Cd4Zn2SeSTe4 (C2)

This crystal was built from Cd2ZnSTe2 (Imm2; itself made from CdTe by substitution) by replacing 50% of the S by Se in an ordered pattern.

Method
Structure relaxed by LDA in our DFT code. Also run on that structure: the hybrid HSE06@PBE (GPAW) and PBE+D3+U (VASP; U = 7.5 eV on Zn d).

Computing times, on virtual CPUs of a shared Intel Xeon (Granite Rapids) server
Method | k-points | One run
LDA (our DFT code) | 5×5×5 | 3.5 min on 2 CPUs
PBE+D3+U (VASP) | 5×5×5 | not given
r2SCAN (our DFT code) | 5×5×5 | 98 s on 4 CPUs
HSE06@PBE (GPAW) | 3×3×3 | not given
One run is the wall time to compute the 12-atom cell from scratch, at fixed geometry with those k-points, plus any analysis of its bands, orbitals and charges, which differs between methods.

Spin-orbit coupling is left out of the properties listed below, though the crystal holds Te. The formation energy's elemental references include the S8 molecule.

Structure
The crystal is monoclinic (C2). Its primitive cell in extended XYZ format, in Å:
12
Lattice="-4.2773 4.3223 0 -4.2773 -4.3224 0 2.1387 2.1612 9.1536" pbc="T T T"
Se -6.416 0 1.357
S -2.139 0 1.367
Zn -0.08 0.004 0.186
Zn -4.197 -0.004 0.186
Cd -4.264 4.299 6.177
Cd -4.291 0.023 6.177
Cd -2.125 2.111 2.765
Cd -2.153 -2.111 2.765
Te -4.277 2.161 4.47
Te -4.277 -2.161 4.509
Te -2.139 4.322 7.914
Te -2.139 0 7.894

Properties
Property | Method and value
Band gap (eV) | LDA gives 0.51, HSE06@PBE gives 1.48, PBE+D3+U gives 0.84
Formation energy (eV/atom) | LDA gives −0.436
Volume per atom (Å³) | LDA gives 28.21
Bulk modulus (GPa) | LDA gives 54
Harmonic-mean electron mass (m_e) | LDA gives 0.062, PBE+D3+U gives 0.091

In LDA the gap is direct in this ordered cell; the valence edge is mainly Te p; the conduction edge is mainly Cd s and Te s. r2SCAN in our DFT code disagrees on the formation energy, giving −0.616 eV/atom.

Stability
At 0 K, LDA finds no imaginary vibration at the zone centre.